Relaxed structures: SrPd2As2

The amount of In in SrPd2As2 was varied, by putting it in place of one Pd atom in cells of 30, 20 and 10 atoms. In each cell the atoms and the lattice relaxed.

SrPd2As2 (P4/mmm), relaxed in r2SCAN (our DFT code):
{"group": "P4/mmm", "cell": {"a": 4.29, "c": 5.504}, "sites": [["As", "2h", 0.5, 0.5, 0.2446], ["Pd", "2e", 0, 0.5, 0.5], ["Sr", "1a", 0, 0, 0]]}

SrPd2As2 (P4/mmm), relaxed in r2SCAN+D3(BJ)-ATM (our DFT code):
{"group": "P4/mmm", "cell": {"a": 4.27, "c": 5.47}, "sites": [["As", "2h", 0.5, 0.5, 0.2422], ["Pd", "2e", 0, 0.5, 0.5], ["Sr", "1a", 0, 0, 0]]}

SrPd2As2 (P4/mmm), relaxed in WC (SIESTA):
{"group": "P4/mmm", "cell": {"a": 4.267, "c": 5.492}, "sites": [["As", "2h", 0.5, 0.5, 0.2383], ["Pd", "2e", 0, 0.5, 0.5], ["Sr", "1a", 0, 0, 0]]}

In substituting for Pd in SrPd2As2 (P4/mmm), 8.33% In, relaxed in r2SCAN (our DFT code):
{"group": "C2/m", "cell": {"a": 14.299, "b": 8.469, "c": 12.379, "beta": 123.05}, "sites": [["As", "4i", 0.042, 0.5, 0.9216], ["As", "4i", 0.0426, 0, 0.9235], ["As", "4i", 0.1242, 0, 0.7458], ["As", "4i", 0.1285, 0.5, 0.7647], ["As", "4i", 0.2054, 0, 0.5887], ["As", "4i", 0.219, 0.5, 0.5822], ["In", "2d", 0, 0.5, 0.5], ["Pd", "2c", 0, 0, 0.5], ["Pd", "4g", 0, 0.2496, 0], ["Pd", "4i", 0.1686, 0.5, 0.1681], ["Pd", "4i", 0.1694, 0, 0.1713], ["Pd", "8j", 0.157, 0.2582, 0.6582], ["Sr", "4e", 0.25, 0.25, 0], ["Sr", "8j", 0.0845, 0.249, 0.3248]]}

In substituting for Pd in SrPd2As2 (P4/mmm), 8.33% In, relaxed in PBE (our DFT code):
{"group": "C2/m", "cell": {"a": 14.32, "b": 8.547, "c": 12.343, "beta": 122.33}, "sites": [["As", "4i", 0.0417, 0.5, 0.9203], ["As", "4i", 0.0439, 0, 0.9218], ["As", "4i", 0.123, 0, 0.7474], ["As", "4i", 0.1295, 0.5, 0.7661], ["As", "4i", 0.2059, 0, 0.5875], ["As", "4i", 0.22, 0.5, 0.582], ["In", "2d", 0, 0.5, 0.5], ["Pd", "2c", 0, 0, 0.5], ["Pd", "4g", 0, 0.2491, 0], ["Pd", "4i", 0.1684, 0, 0.1712], ["Pd", "4i", 0.1692, 0.5, 0.1674], ["Pd", "8j", 0.158, 0.2574, 0.6594], ["Sr", "4e", 0.25, 0.25, 0], ["Sr", "8j", 0.0847, 0.2494, 0.3247]]}

In substituting for Pd in SrPd2As2 (P4/mmm), 12.5% In, relaxed in r2SCAN (our DFT code):
{"group": "Immm", "cell": {"a": 8.385, "b": 8.552, "c": 11.81}, "sites": [["As", "8l", 0, 0.2511, 0.116], ["As", "8l", 0, 0.2615, 0.3654], ["In", "2c", 0, 0, 0.5], ["Pd", "2a", 0, 0, 0], ["Pd", "2b", 0, 0.5, 0.5], ["Pd", "2d", 0, 0.5, 0], ["Pd", "8n", 0.2404, 0.2391, 0.5], ["Sr", "8m", 0.2484, 0, 0.2431]]}

In substituting for Pd in SrPd2As2 (P4/mmm), 12.5% In, relaxed in PBE (our DFT code):
{"group": "Immm", "cell": {"a": 8.473, "b": 8.661, "c": 11.725}, "sites": [["As", "8l", 0, 0.2378, 0.1359], ["As", "8l", 0, 0.2486, 0.3818], ["In", "2d", 0, 0.5, 0], ["Pd", "2a", 0, 0, 0], ["Pd", "2b", 0, 0.5, 0.5], ["Pd", "2c", 0, 0, 0.5], ["Pd", "8n", 0.2413, 0.2598, 0], ["Sr", "8m", 0.248, 0.5, 0.2574]]}

In substituting for Pd in SrPd2As2 (P4/mmm), 25% In, relaxed in r2SCAN (our DFT code):
{"group": "Fmmm", "cell": {"a": 8.205, "b": 8.52, "c": 12.356}, "sites": [["As", "16m", 0, 0.2375, 0.1283], ["In", "4b", 0, 0, 0.5], ["Pd", "4a", 0, 0, 0], ["Pd", "8e", 0.25, 0.25, 0], ["Sr", "8d", 0.25, 0, 0.25]]}

In substituting for Pd in SrPd2As2 (P4/mmm), 25% In, relaxed in PBE (our DFT code):
{"group": "Fmmm", "cell": {"a": 8.315, "b": 8.654, "c": 12.201}, "sites": [["As", "16m", 0, 0.2369, 0.1304], ["In", "4b", 0, 0, 0.5], ["Pd", "4a", 0, 0, 0], ["Pd", "8e", 0.25, 0.25, 0], ["Sr", "8d", 0.25, 0, 0.25]]}

In substituting for Pd in SrPd2As2 (P4/mmm), 25% In, relaxed in r2SCAN+D3(BJ)-ATM (our DFT code):
{"group": "Fmmm", "cell": {"a": 8.175, "b": 8.485, "c": 12.255}, "sites": [["As", "16m", 0, 0.2377, 0.1294], ["In", "4b", 0, 0, 0.5], ["Pd", "4a", 0, 0, 0], ["Pd", "8e", 0.25, 0.25, 0], ["Sr", "8d", 0.25, 0, 0.25]]}

In substituting for Pd in SrPd2As2 (P4/mmm), 25% In, relaxed in WC (SIESTA):
{"group": "Fmmm", "cell": {"a": 8.214, "b": 8.556, "c": 12.088}, "sites": [["As", "16m", 0, 0.2369, 0.133], ["In", "4b", 0, 0, 0.5], ["Pd", "4a", 0, 0, 0], ["Pd", "8e", 0.25, 0.25, 0], ["Sr", "8d", 0.25, 0, 0.25]]}
